Relaxed structures: Pb8SSe3Te4

In Pb8SSe3Te4, every Pb atom was replaced by Ge, Cd, Sn or Hg. Each began in the structure of Pb8SSe3Te4, and the atoms and the lattice relaxed within its symmetry.

Sn8SSe3Te4 (C2/m), held on the lattice of Pb8SSe3Te4, relaxed in PBEsol:
{"group": "C2/m", "cell": {"a": 15.289, "b": 8.833, "c": 7.651, "beta": 109.47}, "sites": [["S", "2c", 0, 0, 0.5], ["Se", "2d", 0, 0.5, 0.5], ["Se", "4g", 0, 0.2492, 0], ["Sn", "4i", 0.1146, 0, 0.2498], ["Sn", "4i", 0.117, 0.5, 0.2428], ["Sn", "8j", 0.1151, 0.245, 0.7411], ["Te", "4f", 0.25, 0.25, 0.5], ["Te", "4i", 0.2491, 0.5, 0.994]]}
